Au2NiRhO4 (R-3m)

This crystal was derived from AuRhO2 (R-3m) by making a 1 + 1 superlattice of Rh and Ni (0001) planes (on the ordered crystal's own axes).

VASP relaxed the cell in r2SCAN, with PBE PAW potentials (O, Ni, Rh_pv, Au), a 520 eV cutoff, Gaussian smearing of 0.1 eV. A copy was also relaxed with PBEsol (VASP) and the machine-learned potential PET-OMat-S.

Computing times, on virtual CPUs of a shared Intel Xeon server
Method | k-points | One run
r2SCAN (VASP) | 15×15×15 | not given
PBEsol (VASP) | 15×15×15 | not given
r2SCAN-L (VASP) | 15×15×15 | not given
PET-OMat-S | n/a | under 1 s on 1 CPU
PBEsol+DMFT (w2dynamics) | 12×12×12 | 16 min on 8 CPUs
One run is the wall time to compute the 8-atom cell from scratch, at fixed geometry with those k-points, plus any analysis of its bands, orbitals and charges, which differs between methods. DMFT's k-points and times are for primitive cells, which can have fewer atoms, and one run covers its bands and all the iterations of its loop.

r2SCAN tends to overstate a metal's moments. r2SCAN often misses the gap of magnetic compounds like this one. The density of states is a broadened average over interpolated bands, and can be 20% or more from the value at the Fermi level itself. The spins were started parallel, and another order may lie lower.

{"space_group": "R-3m (No. 166, hexagonal axes)", "abc_angstrom": [3.03, 3.03, 36.562], "angles": [90, 90, 120], "sites": [["O", "6c", 0, 0, 0.1929], ["O", "6c", 0, 0, 0.3049], ["Ni", "3b", 0, 0, 0.5], ["Rh", "3a", 0, 0, 0], ["Au", "6c", 0, 0, 0.2482]]}

Property | Method and value
Formation energy (eV/atom) | r2SCAN gives −0.739, PBEsol gives −0.587
Spin moment per atom (μB) | r2SCAN gives 0.13, PBEsol gives 0.10
Volume per atom (Å³) | r2SCAN gives 12.11, PBEsol gives 11.82, PET-OMat-S gives 12.52
Bulk modulus (GPa) | PET-OMat-S gives 149
Density of states within 0.4 eV of E_F (states/eV per atom) | r2SCAN gives 0.33, PBEsol gives 0.38

It has no band gap in r2SCAN. In Quantum ESPRESSO, PBEsol converged to another spin state. Dynamical mean-field theory (PBEsol+DMFT in w2dynamics; U = 8.9 eV and J = 0.93 eV on Ni d; U = 4.5 eV and J = 0.67 eV on Rh d; a static U of 8 eV on O p) describes the paramagnet at 600 K. Such results depend on U and J, and some true Mott insulators stay metals. The paramagnet is a metal whose quasiparticles are damped, so its mass enhancement is rough. It has a mass enhancement of 1.6 and unscreened d moments of up to 1.8 μB.

At 0 K, PET-OMat-S finds no imaginary vibration in a supercell of 32 atoms.